Relaxed structures: SnSc2Se4

In a sheet of SnSc2Se4, every Sc atom was replaced by As, In or Bi. Each began in the structure of SnSc2Se4, and the atoms and the in-plane lattice relaxed within its symmetry.

A sheet of SnSc2Se4, relaxed in rev-vdW-DF2 (VASP):
7
Lattice="3.8592 0 0 -1.9296 3.3421 0 0 0 23.6919" pbc="T T F"
Se 0 0 6.146
Sn 1.93 1.114 7.722
Se 0 2.228 10.765
Sc 0 0 12.147
Se 1.93 1.114 13.899
Sc 0 2.228 15.67
Se 0 0 17.021

A sheet of SnAs2Se4, relaxed in rev-vdW-DF2 (VASP):
7
Lattice="3.8795 0 0 -1.9398 3.3598 0 0 0 23.3434" pbc="T T F"
Se 0 0 6.604
Sn 1.94 1.12 8.165
Se 0 2.24 10.636
As 0 0 12.115
Se 1.94 1.12 13.813
As 0 2.24 15.559
Se 0 0 16.981

A sheet of SnIn2Se4, relaxed in rev-vdW-DF2 (VASP):
7
Lattice="4.0213 0 0 -2.0106 3.4825 0 0 0 24.0448" pbc="T T F"
Se 0 0 7.147
Sn 2.011 1.161 8.638
Se 0 2.322 10.88
In 0 0 12.372
Se 2.011 1.161 14.078
In 0 2.322 16.015
Se 0 0 17.344

A sheet of SnBi2Se4, relaxed in rev-vdW-DF2 (VASP):
7
Lattice="4.1475 0 0 -2.0737 3.5918 0 0 0 24.778" pbc="T T F"
Se 0 0 7.271
Sn 2.074 1.197 8.701
Se 0 2.395 11.097
Bi 0 0 12.715
Se 2.074 1.197 14.639
Bi 0 2.395 16.6
Se 0 0 18.172

A sheet of SnAs2Se4, held on the lattice of SnSc2Se4, relaxed in rev-vdW-DF2 (VASP):
7
Lattice="3.8595 0 0 -1.9298 3.3424 0 0 0 23.6919" pbc="T T F"
Se 0 0 6.468
Sn 1.93 1.114 8.038
Se 0 2.228 10.573
As 0 0 12.057
Se 1.93 1.114 13.766
As 0 2.228 15.518
Se 0 0 16.949
